Computed properties of Lu3As2S (P-3m1)

Lu3As2S was modelled from Sc3As2S (P-3m1) by replacing Sc by Lu.

How was it computed?
The geometry is from r2SCAN (our DFT code, 500 eV cutoff) under symmetry constraints. Values from the hybrid HSE06 (our DFT code) follow a separate relaxation.

Computing times, on virtual CPUs of a shared AMD EPYC server
Method | k-points | One run
r2SCAN (our DFT code) | 12×12×4 | 49 s on 1 CPU
revTPSS (VASP) | 12×12×4 | not given
mBEEF (VASP) | 12×12×4 | not given
HSE06 (our DFT code) | 10×10×3 | 49 s on 6 CPUs
One run is the wall time to compute the 6-atom cell from scratch, at fixed geometry with those k-points, plus any analysis of its bands, orbitals and charges, which differs between methods.

The formation energy's elemental references include the S8 molecule. The plasma energy is the unscreened one, from the bands' slopes on the Fermi surface, which was sampled on a fine grid of its own, and not on the k-mesh. It is not the plasmon's energy, which is shifted by transitions between bands. Among metals that have been measured, Drude fits to optical data mostly come within 10% of such values for simple and noble metals. They are up to about 40% lower for transition metals and their compounds, and lower still for strongly correlated ones. The mean over directions is a root mean square. The resistivity is only the part that phonons cause in a perfect, ordered crystal, by the Boltzmann equation with harmonic phonons and no thermal expansion. In tests, half of 74 compounds measured 1.1 to 2 times r2SCAN's value, or 1.2 to 2.1 times PBEsol's, in part from their defects. A quarter measured more, carbides often several times as much, and a few about a third less than was computed. The mean over directions is the inverse of the mean conductivity, and is near a polycrystal's value. HSE06 tends to make a metal's bands too wide and its moments too large, so a GGA is often nearer to measurement. A review of the runs doubts the volume per atom and formation energy from revTPSS (VASP), as the cell may not be fully relaxed.

What does the calculation predict?
Property | r2SCAN | HSE06
Formation energy (eV/atom) | −1.874 | −1.822
Volume per atom (Å³) | 21.70 | 21.96
Resistivity from phonons at 300 K (mean over directions), in μΩ cm | 18.4 | n/a
Drude plasma energy (mean over directions), in eV | 4.54 | n/a

It has no band gap in r2SCAN, and the states at the Fermi level are mainly Lu d. It has none in HSE06 either. RevTPSS in the program VASP disagrees on the volume per atom, giving 19.28 Å³.

What is known of its stability?
At 0 K, r2SCAN finds no imaginary vibration in a supercell of 192 atoms.

Where are the atoms?
The crystal is trigonal (P-3m1). Its primitive cell in extended XYZ format, in Å:
6
Lattice="3.9548 0 0 -1.9774 3.425 0 0 0 9.6144" pbc="T T T"
S 0 0 4.807
Lu 0 0 0
Lu 0 2.283 3.217
Lu 1.977 1.142 6.397
As 0 2.283 7.967
As 1.977 1.142 1.648